Relaxed structures: SrPd2AsP

In SrPd2AsP, a fraction x of the As atoms was replaced by Bi. Every composition used one cell of 10 atoms with 2 of these sites, and the atoms and the lattice relaxed.

SrPd2AsP (Fmm2), relaxed in PBEsol (VASP):
{"group": "Fmm2", "cell": {"a": 6.034, "b": 6.051, "c": 10.012}, "sites": [["As", "4a", 0, 0, 0.6143], ["P", "4a", 0, 0, 0.3733], ["Pd", "8b", 0.25, 0.25, 0.2563], ["Sr", "4a", 0, 0, 0.9998]]}

SrPd2AsP (Fmm2), relaxed in SCAN (VASP):
{"group": "Fmm2", "cell": {"a": 6.072, "b": 6.098, "c": 10.018}, "sites": [["As", "4a", 0, 0, 0.617], ["P", "4a", 0, 0, 0.3735], ["Pd", "8b", 0.25, 0.25, 0.2551], ["Sr", "4a", 0, 0, 0.9993]]}

Sr2Pd4BiAsP2 (Amm2), relaxed in SCAN (VASP):
{"group": "Amm2", "cell": {"a": 6.347, "b": 6.286, "c": 10.126}, "sites": [["As", "2a", 0, 0, 0.3923], ["Bi", "2b", 0.5, 0, 0.8694], ["P", "2a", 0, 0, 0.639], ["P", "2b", 0.5, 0, 0.1503], ["Pd", "8f", 0.2233, 0.2247, 0.238], ["Sr", "2a", 0, 0, 0.9899], ["Sr", "2b", 0.5, 0, 0.5073]]}

SrPd2BiP (Fmm2), relaxed in PBEsol (VASP):
{"group": "Fmm2", "cell": {"a": 6.255, "b": 6.267, "c": 10.851}, "sites": [["Bi", "4a", 0, 0, 0.6153], ["P", "4a", 0, 0, 0.3549], ["Pd", "8b", 0.25, 0.25, 0.2693], ["Sr", "4a", 0, 0, 0.9912]]}

SrPd2BiP (Fmm2), relaxed in SCAN (VASP):
{"group": "Fmm2", "cell": {"a": 6.289, "b": 6.296, "c": 10.947}, "sites": [["Bi", "4a", 0, 0, 0.383], ["P", "4a", 0, 0, 0.6463], ["Pd", "8b", 0.25, 0.25, 0.2308], ["Sr", "4a", 0, 0, 0.0092]]}
